Relaxed structures: LiAgF4

Hydrostatic pressure was applied to LiAgF4. The atoms and the lattice relaxed at each pressure.

LiAgF4 (P21/c), at 5 GPa, relaxed in PBEsol:
{"group": "P2_1/c", "cell": {"a": 5.215, "b": 6.948, "c": 8.645, "beta": 118.34}, "sites": [["Ag", "4e", 0.1417, 0.6521, 0.3975], ["F", "4e", 0.0957, 0.2137, 0.5253], ["F", "4e", 0.1536, 0.5354, 0.7282], ["F", "4e", 0.3948, 0.5338, 0.3236], ["F", "4e", 0.4554, 0.6758, 0.0344], ["Li", "4e", 0.4206, 0.0581, 0.6308]]}
